Relaxed structures: TiMo3Se2Te6

One point defect at a time was put into TiMo3Se2Te6: Se vacancy (next to 3 Mo); Se vacancy (next to 3 Ti); Mo vacancy (site 3 of 3). The perfect cell has 36 atoms. Its lattice was held, and the atoms relaxed.

TiMo3Se2Te6 (P3m1), relaxed in rev-vdW-DF2 (Quantum ESPRESSO):
{"group": "P3m1", "cell": {"a": 3.528, "c": 27.508}, "sites": [["Mo", "1b", "1/3", "2/3", 0.1241], ["Mo", "1b", "1/3", "2/3", 0.6261], ["Mo", "1c", "2/3", "1/3", 0.8836], ["Se", "1b", "1/3", "2/3", 0.3095], ["Se", "1b", "1/3", "2/3", 0.941], ["Te", "1b", "1/3", "2/3", 0.4342], ["Te", "1b", "1/3", "2/3", 0.8166], ["Te", "1c", "2/3", "1/3", 0.0579], ["Te", "1c", "2/3", "1/3", 0.1905], ["Te", "1c", "2/3", "1/3", 0.5596], ["Te", "1c", "2/3", "1/3", 0.6923], ["Ti", "1c", "2/3", "1/3", 0.3644]]}

A neutral Se vacancy (next to 3 Mo) in TiMo3Se2Te6 (P3m1), 36-atom cell, relaxed in r2SCAN+rVV10 (VASP):
{"group": "P31m", "cell": {"a": 6.119, "c": 27.692}, "sites": [["Mo", "1a", 0, 0, 0.3755], ["Mo", "1a", 0, 0, 0.8747], ["Mo", "2b", "1/3", "2/3", 0.375], ["Mo", "2b", "1/3", "2/3", 0.8749], ["Mo", "3c", 0, 0.6034, 0.1181], ["Se", "1a", 0, 0, 0.6901], ["Se", "2b", "1/3", "2/3", 0.0577], ["Se", "2b", "1/3", "2/3", 0.6901], ["Te", "1a", 0, 0, 0.1628], ["Te", "1a", 0, 0, 0.5674], ["Te", "2b", "1/3", "2/3", 0.1891], ["Te", "2b", "1/3", "2/3", 0.5674], ["Te", "3c", 0, 0.666, 0.4404], ["Te", "3c", 0, 0.6663, 0.8098], ["Te", "3c", 0, 0.6675, 0.9398], ["Te", "3c", 0, 0.6685, 0.3103], ["Ti", "3c", 0, 0.6667, 0.6359]]}

A neutral Se vacancy (next to 3 Mo) in TiMo3Se2Te6 (P3m1), 36-atom cell, relaxed in rev-vdW-DF2 (Quantum ESPRESSO):
{"group": "P31m", "cell": {"a": 6.111, "c": 27.508}, "sites": [["Mo", "1a", 0, 0, 0.3759], ["Mo", "1a", 0, 0, 0.8743], ["Mo", "2b", "1/3", "2/3", 0.3752], ["Mo", "2b", "1/3", "2/3", 0.8746], ["Mo", "3c", 0, 0.5988, 0.1187], ["Se", "1a", 0, 0, 0.6904], ["Se", "2b", "1/3", "2/3", 0.0571], ["Se", "2b", "1/3", "2/3", 0.6904], ["Te", "1a", 0, 0, 0.1626], ["Te", "1a", 0, 0, 0.5658], ["Te", "2b", "1/3", "2/3", 0.1915], ["Te", "2b", "1/3", "2/3", 0.5659], ["Te", "3c", 0, 0.6659, 0.4419], ["Te", "3c", 0, 0.6662, 0.8081], ["Te", "3c", 0, 0.6677, 0.9407], ["Te", "3c", 0, 0.6689, 0.3093], ["Ti", "3c", 0, 0.6667, 0.6356]]}

A neutral Se vacancy (next to 3 Ti) in TiMo3Se2Te6 (P3m1), 36-atom cell, relaxed in rev-vdW-DF2 (Quantum ESPRESSO):
{"group": "P31m", "cell": {"a": 6.111, "c": 27.508}, "sites": [["Mo", "1a", 0, 0, 0.3691], ["Mo", "1a", 0, 0, 0.8747], ["Mo", "2b", "1/3", "2/3", 0.3698], ["Mo", "2b", "1/3", "2/3", 0.8743], ["Mo", "3c", 0, 0.6667, 0.1141], ["Se", "1a", 0, 0, 0.0566], ["Se", "2b", "1/3", "2/3", 0.0566], ["Se", "2b", "1/3", "2/3", 0.6991], ["Te", "1a", 0, 0, 0.181], ["Te", "1a", 0, 0, 0.6458], ["Te", "2b", "1/3", "2/3", 0.1809], ["Te", "2b", "1/3", "2/3", 0.5567], ["Te", "3c", 0, 0.6658, 0.3033], ["Te", "3c", 0, 0.6662, 0.9407], ["Te", "3c", 0, 0.6679, 0.8083], ["Te", "3c", 0, 0.6686, 0.4359], ["Ti", "3c", 0, 0.4991, 0.6333]]}

A neutral Mo vacancy (site 3 of 3) in TiMo3Se2Te6 (P3m1), 36-atom cell, relaxed in r2SCAN+rVV10 (VASP):
{"group": "P31m", "cell": {"a": 6.119, "c": 27.692}, "sites": [["Mo", "1a", 0, 0, 0.374], ["Mo", "2b", "1/3", "2/3", 0.374], ["Mo", "2b", "1/3", "2/3", 0.8757], ["Mo", "3c", 0, 0.6661, 0.116], ["Se", "1a", 0, 0, 0.0596], ["Se", "1a", 0, 0, 0.6902], ["Se", "2b", "1/3", "2/3", 0.0592], ["Se", "2b", "1/3", "2/3", 0.6904], ["Te", "1a", 0, 0, 0.1816], ["Te", "1a", 0, 0, 0.5675], ["Te", "2b", "1/3", "2/3", 0.1817], ["Te", "2b", "1/3", "2/3", 0.5676], ["Te", "3c", 0, 0.6667, 0.4392], ["Te", "3c", 0, 0.6667, 0.3091], ["Te", "3c", 0, 0.6786, 0.8111], ["Te", "3c", 0, 0.6792, 0.9398], ["Ti", "3c", 0, 0.6666, 0.6361]]}

A neutral Mo vacancy (site 3 of 3) in TiMo3Se2Te6 (P3m1), 36-atom cell, relaxed in rev-vdW-DF2 (Quantum ESPRESSO):
{"group": "P31m", "cell": {"a": 6.111, "c": 27.508}, "sites": [["Mo", "1a", 0, 0, 0.3741], ["Mo", "2b", "1/3", "2/3", 0.3741], ["Mo", "2b", "1/3", "2/3", 0.8754], ["Mo", "3c", 0, 0.6658, 0.1163], ["Se", "1a", 0, 0, 0.0593], ["Se", "1a", 0, 0, 0.6906], ["Se", "2b", "1/3", "2/3", 0.0587], ["Se", "2b", "1/3", "2/3", 0.691], ["Te", "1a", 0, 0, 0.1833], ["Te", "1a", 0, 0, 0.566], ["Te", "2b", "1/3", "2/3", 0.1834], ["Te", "2b", "1/3", "2/3", 0.5662], ["Te", "3c", 0, 0.6667, 0.4406], ["Te", "3c", 0, 0.6667, 0.3079], ["Te", "3c", 0, 0.6812, 0.8097], ["Te", "3c", 0, 0.682, 0.9406], ["Ti", "3c", 0, 0.6664, 0.6359]]}
